Relaxed structures: Hf2CrN3

Films of Hf2CrN3 with (001) faces were cut to different thicknesses. Each has the bulk's composition, and bare surfaces. The in-plane lattice was held at the bulk's, and all atoms relaxed.

Hf2CrN3 (I4/mmm), spin-polarized, relaxed in r2SCAN:
{"group": "I4/mmm", "cell": {"a": 3.165, "c": 13.22}, "sites": [["Cr", "2a", 0, 0, 0], ["Hf", "4e", 0, 0, 0.3425], ["N", "2b", 0, 0, 0.5], ["N", "4e", 0, 0, 0.1645]]}

Hf2CrN3 (I4/mmm), spin-polarized, relaxed in PBEsol:
{"group": "I4/mmm", "cell": {"a": 3.129, "c": 13.139}, "sites": [["Cr", "2a", 0, 0, 0], ["Hf", "4e", 0, 0, 0.3429], ["N", "2b", 0, 0, 0.5], ["N", "4e", 0, 0, 0.1641]]}

The (001) surface of Hf2CrN3 (I4/mmm), 6.6 Å film, spin-polarized, relaxed in r2SCAN:
6
Lattice="3.1651 0 0 0 3.1651 0 0 0 17.3129" pbc="T T F"
N 1.583 1.583 6.465
Hf 0 0 6.623
N 0 0 8.656
Cr 1.583 1.583 8.656
Hf 0 0 10.69
N 1.583 1.583 10.848

The (001) surface of Hf2CrN3 (I4/mmm), 6.6 Å film, spin-polarized, relaxed in PBEsol:
6
Lattice="3.1288 0 0 0 3.1288 0 0 0 17.3129" pbc="T T F"
N 1.564 1.564 6.46
Hf 0 0 6.637
N 0 0 8.656
Cr 1.564 1.564 8.656
Hf 0 0 10.676
N 1.564 1.564 10.853

The (001) surface of Hf2CrN3 (I4/mmm), 13.1 Å film, spin-polarized, relaxed in r2SCAN:
12
Lattice="3.1651 0 0 0 3.1651 0 0 0 23.8825" pbc="T T F"
N 1.583 1.583 6.455
Hf 0 0 6.61
N 0 0 8.626
Cr 1.583 1.583 8.652
Hf 0 0 10.724
N 1.583 1.583 10.826
N 0 0 13.056
Hf 1.583 1.583 13.158
Cr 0 0 15.231
N 1.583 1.583 15.257
Hf 1.583 1.583 17.273
N 0 0 17.427

The (001) surface of Hf2CrN3 (I4/mmm), 13.1 Å film, spin-polarized, relaxed in PBEsol:
12
Lattice="3.1288 0 0 0 3.1288 0 0 0 23.8825" pbc="T T F"
N 1.564 1.564 6.481
Hf 0 0 6.644
N 0 0 8.646
Cr 1.564 1.564 8.686
Hf 0 0 10.733
N 1.564 1.564 10.831
N 0 0 13.052
Hf 1.564 1.564 13.15
Cr 0 0 15.197
N 1.564 1.564 15.236
Hf 1.564 1.564 17.238
N 0 0 17.402

The (001) surface of Hf2CrN3 (I4/mmm), 19.7 Å film, spin-polarized, relaxed in r2SCAN:
18
Lattice="3.1651 0 0 0 3.1651 0 0 0 30.4521" pbc="T T F"
N 1.583 1.583 6.44
Hf 0 0 6.591
N 0 0 8.607
Cr 1.583 1.583 8.634
Hf 0 0 10.705
N 1.583 1.583 10.804
N 0 0 13.05
Hf 1.583 1.583 13.141
Cr 0 0 15.226
N 1.583 1.583 15.226
Hf 1.583 1.583 17.311
N 0 0 17.402
N 1.583 1.583 19.648
Hf 0 0 19.747
N 0 0 21.845
Cr 1.583 1.583 21.818
Hf 0 0 23.861
N 1.583 1.583 24.013

The (001) surface of Hf2CrN3 (I4/mmm), 19.7 Å film, spin-polarized, relaxed in PBEsol:
18
Lattice="3.1288 0 0 0 3.1288 0 0 0 30.4521" pbc="T T F"
N 1.564 1.564 6.48
Hf 0 0 6.646
N 0 0 8.648
Cr 1.564 1.564 8.687
Hf 0 0 10.733
N 1.564 1.564 10.829
N 0 0 13.065
Hf 1.564 1.564 13.156
Cr 0 0 15.226
N 1.564 1.564 15.226
Hf 1.564 1.564 17.296
N 0 0 17.387
N 1.564 1.564 19.623
Hf 0 0 19.719
N 0 0 21.804
Cr 1.564 1.564 21.765
Hf 0 0 23.806
N 1.564 1.564 23.972
